Relaxed structures: CsLaNb2O7

A uniaxial stress strained CsLaNb2O7 along [001]. Positive strain is tensile. The atoms and the rest of the lattice relaxed, so that the only stress is the imposed one.

CsLaNb2O7 (P4/mmm), unstable to distortion according to a learned potential, relaxed in PBEsol (GPAW):
{"group": "P4/mmm", "cell": {"a": 3.879, "c": 11.246}, "sites": [["Cs", "1b", 0, 0, 0.5], ["La", "1a", 0, 0, 0], ["Nb", "2h", 0.5, 0.5, 0.1997], ["O", "1c", 0.5, 0.5, 0], ["O", "2h", 0.5, 0.5, 0.3566], ["O", "4i", 0, 0.5, 0.1627]]}

CsLaNb2O7 (P4/mmm), +0.75% uniaxial strain along [001], relaxed in PBEsol (GPAW):
{"group": "P4/mmm", "cell": {"a": 3.874, "c": 11.33}, "sites": [["Cs", "1b", 0, 0, 0.5], ["La", "1a", 0, 0, 0], ["Nb", "2h", 0.5, 0.5, 0.1992], ["O", "1c", 0.5, 0.5, 0], ["O", "2h", 0.5, 0.5, 0.355], ["O", "4i", 0, 0.5, 0.162]]}

CsLaNb2O7 (P4/mmm), +1.5% uniaxial strain along [001], relaxed in PBEsol (GPAW):
{"group": "P4/mmm", "cell": {"a": 3.868, "c": 11.414}, "sites": [["Cs", "1b", 0, 0, 0.5], ["La", "1a", 0, 0, 0], ["Nb", "2h", 0.5, 0.5, 0.1987], ["O", "1c", 0.5, 0.5, 0], ["O", "2h", 0.5, 0.5, 0.3534], ["O", "4i", 0, 0.5, 0.1614]]}

CsLaNb2O7 (P4/mmm), +2.25% uniaxial strain along [001], relaxed in PBEsol (GPAW):
{"group": "P4/mmm", "cell": {"a": 3.863, "c": 11.499}, "sites": [["Cs", "1b", 0, 0, 0.5], ["La", "1a", 0, 0, 0], ["Nb", "2h", 0.5, 0.5, 0.1982], ["O", "1c", 0.5, 0.5, 0], ["O", "2h", 0.5, 0.5, 0.3519], ["O", "4i", 0, 0.5, 0.1608]]}

CsLaNb2O7 (P4/mmm), +2.25% uniaxial strain along [001], other dimensions held, relaxed in PBEsol (GPAW):
{"group": "P4/mmm", "cell": {"a": 3.879, "c": 11.499}, "sites": [["Cs", "1b", 0, 0, 0.5], ["La", "1a", 0, 0, 0], ["Nb", "2h", 0.5, 0.5, 0.197], ["O", "1c", 0.5, 0.5, 0], ["O", "2h", 0.5, 0.5, 0.3508], ["O", "4i", 0, 0.5, 0.1603]]}
